Relaxed structures: BN

Shear strain was applied to BN between [110] and [001]. The strain is the decrease of the right angle between them, in hundredths of a radian. Only the atoms relaxed in the strained cells.

BN (F-43m), relaxed in r2SCAN (VASP):
{"group": "F-43m", "cell": {"a": 3.613}, "sites": [["B", "4a", 0, 0, 0], ["N", "4c", 0.25, 0.25, 0.25]]}

BN (F-43m), +0.75% shear strain between [110] and [001], relaxed in r2SCAN (VASP):
{"group": "Cm", "cell": {"a": 4.41, "b": 2.555, "c": 2.555, "beta": 124.98}, "sites": [["B", "2a", 0, 0, 0], ["N", "2a", 0.25, 0.5, 0.25]]}

BN (F-43m), +0.75% shear strain between [110] and [001], relaxed in PBEsol (Quantum ESPRESSO):
{"group": "Cm", "cell": {"a": 4.402, "b": 2.551, "c": 2.551, "beta": 124.98}, "sites": [["B", "2a", 0, 0, 0.9999], ["N", "2a", 0.25, 0.5, 0.2501]]}

BN (F-43m), +0.75% shear strain between [110] and [001], relaxed in LDA (GPAW):
{"group": "Cm", "cell": {"a": 4.368, "b": 2.531, "c": 2.531, "beta": 124.98}, "sites": [["B", "2a", 0, 0, 0.9998], ["N", "2a", 0.25, 0.5, 0.2502]]}

BN (F-43m), +1.5% shear strain between [110] and [001], relaxed in r2SCAN (VASP):
{"group": "Cm", "cell": {"a": 4.394, "b": 2.555, "c": 2.555, "beta": 124.69}, "sites": [["B", "2a", 0, 0, 0.9999], ["N", "2a", 0.25, 0.5, 0.2501]]}

BN (F-43m), +1.5% shear strain between [110] and [001], relaxed in PBEsol (Quantum ESPRESSO):
{"group": "Cm", "cell": {"a": 4.387, "b": 2.551, "c": 2.551, "beta": 124.69}, "sites": [["B", "2a", 0, 0, 0.9997], ["N", "2a", 0.25, 0.5, 0.2503]]}

BN (F-43m), +1.5% shear strain between [110] and [001], relaxed in LDA (GPAW):
{"group": "Cm", "cell": {"a": 4.352, "b": 2.531, "c": 2.531, "beta": 124.69}, "sites": [["B", "2a", 0, 0, 0.9997], ["N", "2a", 0.25, 0.5, 0.2503]]}

BN (F-43m), +2.25% shear strain between [110] and [001], relaxed in r2SCAN (VASP):
{"group": "Cm", "cell": {"a": 4.378, "b": 2.555, "c": 2.555, "beta": 124.4}, "sites": [["B", "2a", 0.0001, 0, 0.9999], ["N", "2a", 0.2499, 0.5, 0.2501]]}

BN (F-43m), +2.25% shear strain between [110] and [001], relaxed in PBEsol (Quantum ESPRESSO):
{"group": "Cm", "cell": {"a": 4.371, "b": 2.551, "c": 2.551, "beta": 124.4}, "sites": [["B", "2a", 0.0001, 0, 0.9996], ["N", "2a", 0.2499, 0.5, 0.2504]]}

BN (F-43m), +2.25% shear strain between [110] and [001], relaxed in LDA (GPAW):
{"group": "Cm", "cell": {"a": 4.337, "b": 2.531, "c": 2.531, "beta": 124.4}, "sites": [["B", "2a", 0.0001, 0, 0.9996], ["N", "2a", 0.2499, 0.5, 0.2504]]}
